Nb2WMoSi8 (Cmm2)

Nb2WMoSi8 was modelled from Ta2WMoSi8 (Cmm2; itself made from WSi2 by substitution) by replacing Ta by Nb.

Structure relaxed by r2SCAN in the program VASP. Relaxed separately: PBEsol (VASP) and the machine-learned potential PET-OMAD-S.

Computing times, on virtual CPUs of a shared Intel Xeon server
Method | k-points | One run
r2SCAN (VASP) | 8×8×4 | not given
r2SCAN (GPAW) | 8×8×4 | 2.6 min on 8 CPUs
PBEsol (VASP) | 8×8×4 | not given
PET-OMAD-S | n/a | under 1 s on 1 CPU
One run is the wall time to compute the 12-atom cell from scratch, at fixed geometry with those k-points, plus any analysis of its bands, orbitals and charges, which differs between methods.

The density of states is a broadened average over interpolated bands, and can be 20% or more from the value at the Fermi level itself.

The crystal is orthorhombic (Cmm2). Its primitive cell in extended XYZ format, in Å:
12
Lattice="2.296 -3.9918 0 2.296 3.9918 0 0 0 9.163" pbc="T T T"
Si 2.296 1.325 9.15
Si 2.296 -1.325 9.15
Si 2.296 -2.663 2.268
Si 2.296 2.663 2.268
Si 2.296 1.33 4.599
Si 2.296 -1.33 4.599
Si 2.296 -2.665 6.89
Si 2.296 2.665 6.89
Mo 0 0 9.143
Nb 2.296 0 2.286
Nb 0 0 4.589
W 2.296 0 6.888

Property | r2SCAN | PBEsol | PET-OMAD-S
Formation energy (eV/atom) | −0.399 | −0.545 | −0.540
Volume per atom (Å³) | 14.00 | 13.89 | 13.86
Bulk modulus (GPa) | n/a | n/a | 182
Density of states within 0.4 eV of E_F (states/eV per atom) | 0.25 | 0.27 | n/a

It has no band gap in r2SCAN.

At 0 K, PET-OMAD-S finds no imaginary vibration in a supercell of 48 atoms.